Relaxed structures: MgZn3O4

In MgZn3O4, one O atom in 16 (site 4 of 4) was replaced by N or Se. All runs used one cell of 32 atoms, in which the atoms and the lattice relaxed.

MgZn3O4 (P3m1), relaxed in r2SCAN:
{"group": "P3m1", "cell": {"a": 3.236, "c": 10.414}, "sites": [["Mg", "1a", 0, 0, 0.0035], ["O", "1a", 0, 0, 0.3105], ["O", "1a", 0, 0, 0.8134], ["O", "1b", "1/3", "2/3", 0.5614], ["O", "1c", "2/3", "1/3", 0.0603], ["Zn", "1a", 0, 0, 0.5007], ["Zn", "1b", "1/3", "2/3", 0.7508], ["Zn", "1c", "2/3", "1/3", 0.2495]]}

MgZn3O4 (P3m1), relaxed in r2SCAN+D4:
{"group": "P3m1", "cell": {"a": 3.227, "c": 10.382}, "sites": [["Mg", "1a", 0, 0, 0.9965], ["O", "1a", 0, 0, 0.1866], ["O", "1a", 0, 0, 0.6895], ["O", "1b", "1/3", "2/3", 0.4387], ["O", "1c", "2/3", "1/3", 0.9398], ["Zn", "1a", 0, 0, 0.4993], ["Zn", "1b", "1/3", "2/3", 0.2492], ["Zn", "1c", "2/3", "1/3", 0.7504]]}

N substituting for O (site 4 of 4) in MgZn3O4 (P3m1), 1 in 16, spin-polarized, relaxed in r2SCAN:
{"group": "P3m1", "cell": {"a": 6.471, "c": 10.437}, "sites": [["Mg", "1a", 0, 0, 0.9919], ["Mg", "3d", 0, 0.5, 0.9974], ["N", "1a", 0, 0, 0.1888], ["O", "1a", 0, 0, 0.6891], ["O", "1b", "1/3", "2/3", 0.9401], ["O", "1c", "2/3", "1/3", 0.4389], ["O", "3d", 0.0005, 0.5003, 0.689], ["O", "3d", 0.0014, 0.5007, 0.1883], ["O", "3d", 0.1674, 0.3348, 0.4393], ["O", "3d", 0.3354, 0.1677, 0.9381], ["Zn", "1a", 0, 0, 0.4987], ["Zn", "1b", "1/3", "2/3", 0.7512], ["Zn", "1c", "2/3", "1/3", 0.2498], ["Zn", "3d", 0.1636, 0.3271, 0.2492], ["Zn", "3d", 0.3342, 0.1671, 0.7497], ["Zn", "3d", 0.5, 0, 0.4995]]}

N substituting for O (site 4 of 4) in MgZn3O4 (P3m1), 1 in 16, spin-polarized, relaxed in PBEsol:
{"group": "P3m1", "cell": {"a": 6.467, "c": 10.435}, "sites": [["Mg", "1a", 0, 0, 0.992], ["Mg", "3d", 0.5, 0.0001, 0.9975], ["N", "1a", 0, 0, 0.1885], ["O", "1a", 0, 0, 0.6887], ["O", "1b", "1/3", "2/3", 0.9398], ["O", "1c", "2/3", "1/3", 0.439], ["O", "3d", 0.0006, 0.5003, 0.6888], ["O", "3d", 0.0016, 0.5008, 0.1892], ["O", "3d", 0.1675, 0.3349, 0.4394], ["O", "3d", 0.3357, 0.1678, 0.9375], ["Zn", "1a", 0, 0, 0.4985], ["Zn", "1b", "1/3", "2/3", 0.7513], ["Zn", "1c", "2/3", "1/3", 0.25], ["Zn", "3d", 0.0001, 0.5, 0.4995], ["Zn", "3d", 0.1626, 0.3252, 0.2492], ["Zn", "3d", 0.3341, 0.1671, 0.7497]]}

N substituting for O (site 4 of 4) in MgZn3O4 (P3m1), 1 in 16, spin-polarized, relaxed in r2SCAN+D4:
{"group": "P3m1", "cell": {"a": 6.443, "c": 10.44}, "sites": [["Mg", "1a", 0, 0, 0.9909], ["Mg", "3d", 0.5001, 0.0001, 0.9973], ["N", "1a", 0, 0, 0.186], ["O", "1a", 0, 0, 0.6887], ["O", "1b", "1/3", "2/3", 0.9401], ["O", "1c", "2/3", "1/3", 0.4385], ["O", "3d", 0.0007, 0.5003, 0.6889], ["O", "3d", 0.0015, 0.5008, 0.188], ["O", "3d", 0.1675, 0.3351, 0.4392], ["O", "3d", 0.336, 0.168, 0.9377], ["Zn", "1a", 0, 0, 0.499], ["Zn", "1b", "1/3", "2/3", 0.7515], ["Zn", "1c", "2/3", "1/3", 0.2503], ["Zn", "3d", 0.1635, 0.327, 0.2503], ["Zn", "3d", 0.3342, 0.1671, 0.7499], ["Zn", "3d", 0.5, 0.0001, 0.5002]]}

Se substituting for O (site 4 of 4) in MgZn3O4 (P3m1), 1 in 16, relaxed in r2SCAN:
{"group": "P3m1", "cell": {"a": 6.578, "c": 10.555}, "sites": [["Mg", "1a", 0, 0, 0.9361], ["Mg", "3d", 0.5008, 0.0015, 0.999], ["O", "1a", 0, 0, 0.7016], ["O", "1b", "1/3", "2/3", 0.9421], ["O", "1c", "2/3", "1/3", 0.442], ["O", "3d", 0.0046, 0.5023, 0.6884], ["O", "3d", 0.1678, 0.3355, 0.449], ["O", "3d", 0.346, 0.173, 0.9297], ["O", "3d", 0.5009, 0.0018, 0.1913], ["Se", "1a", 0, 0, 0.1703], ["Zn", "1a", 0, 0, 0.5044], ["Zn", "1b", "1/3", "2/3", 0.7545], ["Zn", "1c", "2/3", "1/3", 0.2519], ["Zn", "3d", 0.1827, 0.3653, 0.2621], ["Zn", "3d", 0.3477, 0.1738, 0.7443], ["Zn", "3d", 0.5012, 0.0023, 0.5019]]}

Se substituting for O (site 4 of 4) in MgZn3O4 (P3m1), 1 in 16, relaxed in PBEsol:
{"group": "P3m1", "cell": {"a": 6.573, "c": 10.55}, "sites": [["Mg", "1a", 0, 0, 0.9335], ["Mg", "3d", 0.5007, 0.0014, 0.9994], ["O", "1a", 0, 0, 0.7018], ["O", "1b", "1/3", "2/3", 0.942], ["O", "1c", "2/3", "1/3", 0.4424], ["O", "3d", 0.005, 0.5025, 0.6882], ["O", "3d", 0.1675, 0.335, 0.449], ["O", "3d", 0.3465, 0.1732, 0.9296], ["O", "3d", 0.501, 0.002, 0.1921], ["Se", "1a", 0, 0, 0.1685], ["Zn", "1a", 0, 0, 0.5048], ["Zn", "1b", "1/3", "2/3", 0.7549], ["Zn", "1c", "2/3", "1/3", 0.2525], ["Zn", "3d", 0.182, 0.364, 0.2623], ["Zn", "3d", 0.3487, 0.1744, 0.7442], ["Zn", "3d", 0.5011, 0.0022, 0.5017]]}
